Relaxed structures: RuOsTe4

Films of RuOsTe4 with (110) faces were cut to different thicknesses. Each has the bulk's composition, and bare surfaces. Indices refer to the conventional cell of the ordered crystal (P2/m). The in-plane lattice was held at the bulk's, and all atoms relaxed.

The (110) surface of RuOsTe4 (P2/m), 6.4 Å film, relaxed in r2SCAN:
12
Lattice="6.4377 0.0014 0 0.0009 6.6947 0 0 0 17.6342" pbc="T T F"
Te 4.138 2.795 6.587
Te 5.532 6.209 6.645
Ru 6.331 3.882 7.5
Os 3.324 0.541 7.628
Te 2.292 4.822 7.675
Te 0.929 1.483 7.819
Te 5.509 4.472 9.815
Te 4.146 1.133 9.96
Os 3.114 5.414 10.006
Ru 0.107 2.073 10.134
Te 2.3 3.16 11.047
Te 0.907 6.441 10.989

The (110) surface of RuOsTe4 (P2/m), 6.4 Å film, relaxed in PBEsol:
12
Lattice="6.3895 0 0 -0.0004 6.6354 0 0 0 17.6342" pbc="T T F"
Te 4.134 2.728 6.601
Te 5.471 6.082 6.637
Os 3.303 0.486 7.627
Ru 6.285 3.798 7.557
Te 2.275 4.721 7.704
Te 0.921 1.419 7.794
Te 5.467 4.482 9.84
Te 4.113 1.18 9.93
Os 3.085 5.415 10.007
Ru 0.103 2.103 10.077
Te 2.255 3.173 11.034
Te 0.917 6.455 10.997

The (110) surface of RuOsTe4 (P2/m), 9.6 Å film, relaxed in r2SCAN:
18
Lattice="6.4377 0.0014 0 0.0009 6.6947 0 0 0 20.8385" pbc="T T F"
Te 4.104 3.114 6.549
Te 5.56 6.457 6.548
Os 3.291 0.783 7.363
Ru 6.371 4.132 7.362
Te 0.868 1.69 7.848
Te 2.358 5.042 7.86
Te 4.097 0.771 9.744
Te 5.563 4.121 9.739
Ru 0 1.738 10.419
Os 3.219 5.086 10.419
Te 2.34 2.706 11.094
Te 0.875 6.05 11.1
Te 5.57 1.787 12.99
Te 4.081 5.129 12.978
Os 3.147 2.694 13.475
Ru 0.068 6.039 13.477
Te 2.334 0.363 14.29
Te 0.878 3.714 14.291

The (110) surface of RuOsTe4 (P2/m), 9.6 Å film, relaxed in PBEsol:
18
Lattice="6.3895 0 0 -0.0004 6.6354 0 0 0 20.8385" pbc="T T F"
Te 4.086 3.066 6.579
Te 5.508 6.378 6.584
Os 3.26 0.761 7.388
Ru 6.326 4.082 7.387
Te 0.864 1.672 7.871
Te 2.331 4.985 7.875
Te 5.515 4.079 9.745
Te 4.077 0.763 9.754
Ru 0 1.722 10.419
Os 3.194 5.04 10.419
Te 2.311 2.681 11.084
Te 0.873 6.001 11.093
Te 5.525 1.772 12.967
Te 4.057 5.095 12.963
Os 3.129 2.684 13.451
Ru 0.062 5.998 13.452
Te 2.302 0.378 14.26
Te 0.88 3.702 14.254

The (110) surface of RuOsTe4 (P2/m), 12.8 Å film, relaxed in r2SCAN:
24
Lattice="6.4377 0.0014 0 0.0009 6.6947 0 0 0 24.0428" pbc="T T F"
Te 4.102 3.1 6.543
Te 5.56 6.443 6.54
Os 3.29 0.767 7.354
Ru 6.371 4.117 7.353
Te 0.868 1.673 7.834
Te 2.355 5.025 7.852
Te 4.092 0.751 9.731
Te 5.565 4.099 9.722
Ru 6.43 1.728 10.41
Os 3.229 5.074 10.413
Te 2.357 2.66 11.12
Te 0.858 6.003 11.116
Te 5.58 1.69 12.927
Te 4.081 5.033 12.923
Os 3.209 2.618 13.63
Ru 0.008 5.965 13.633
Te 2.345 0.247 14.312
Te 0.873 3.593 14.321
Te 4.083 2.668 16.19
Te 5.569 6.02 16.209
Os 3.147 0.231 16.689
Ru 0.067 3.576 16.69
Te 0.878 1.25 17.502
Te 2.336 4.592 17.5

The (110) surface of RuOsTe4 (P2/m), 12.8 Å film, relaxed in PBEsol:
24
Lattice="6.3895 0 0 -0.0004 6.6354 0 0 0 24.0428" pbc="T T F"
Te 4.083 3.065 6.585
Te 5.51 6.375 6.587
Os 3.259 0.758 7.388
Ru 6.327 4.076 7.386
Te 0.864 1.664 7.871
Te 2.328 4.979 7.879
Te 5.515 4.062 9.736
Te 4.072 0.75 9.751
Ru 6.385 1.717 10.423
Os 3.2 5.036 10.423
Te 2.333 2.643 11.13
Te 0.851 5.961 11.126
Te 5.537 1.663 12.917
Te 4.056 4.98 12.913
Os 3.189 2.587 13.62
Ru 0.003 5.906 13.62
Te 2.316 0.238 14.292
Te 0.873 3.561 14.307
Te 4.06 2.644 16.164
Te 5.525 5.959 16.172
Os 3.129 0.23 16.655
Ru 0.061 3.547 16.657
Te 0.878 1.249 17.456
Te 2.305 4.559 17.457
